Relaxed structures: Al3PSb2

In Al3PSb2, every Sb atom was replaced by N or As. Each began in the structure of Al3PSb2, and the atoms and the lattice relaxed within its symmetry.

Al3PSb2 (I-4m2), relaxed in LDA (Quantum ESPRESSO):
{"group": "I-4m2", "cell": {"a": 4.158, "c": 17.584}, "sites": [["Al", "2a", 0, 0, 0], ["Al", "4e", 0, 0, 0.321], ["P", "2d", 0, 0.5, 0.75], ["Sb", "4f", 0, 0.5, 0.0894]]}

Al3PSb2 (I-4m2), relaxed in PBE (SIESTA):
{"group": "I-4m2", "cell": {"a": 4.246, "c": 17.963}, "sites": [["Al", "2a", 0, 0, 0], ["Al", "4e", 0, 0, 0.3211], ["P", "2d", 0, 0.5, 0.75], ["Sb", "4f", 0, 0.5, 0.0894]]}

Al3PAs2 (I-4m2), relaxed in LDA (Quantum ESPRESSO):
{"group": "I-4m2", "cell": {"a": 3.94, "c": 16.675}, "sites": [["Al", "2a", 0, 0, 0], ["Al", "4e", 0, 0, 0.3294], ["As", "4f", 0, 0.5, 0.0853], ["P", "2d", 0, 0.5, 0.75]]}

Al3PAs2 (I-4m2), relaxed in PBE (SIESTA):
{"group": "I-4m2", "cell": {"a": 4.015, "c": 17.004}, "sites": [["Al", "2a", 0, 0, 0], ["Al", "4e", 0, 0, 0.3293], ["As", "4f", 0, 0.5, 0.0854], ["P", "2d", 0, 0.5, 0.75]]}

Al3PAs2 (I-4m2), held on the lattice of Al3PSb2, relaxed in PBEsol (VASP):
{"group": "I-4m2", "cell": {"a": 4.198, "c": 17.753}, "sites": [["Al", "2a", 0, 0, 0], ["Al", "4e", 0, 0, 0.3295], ["As", "4f", 0, 0.5, 0.0853], ["P", "2d", 0, 0.5, 0.75]]}
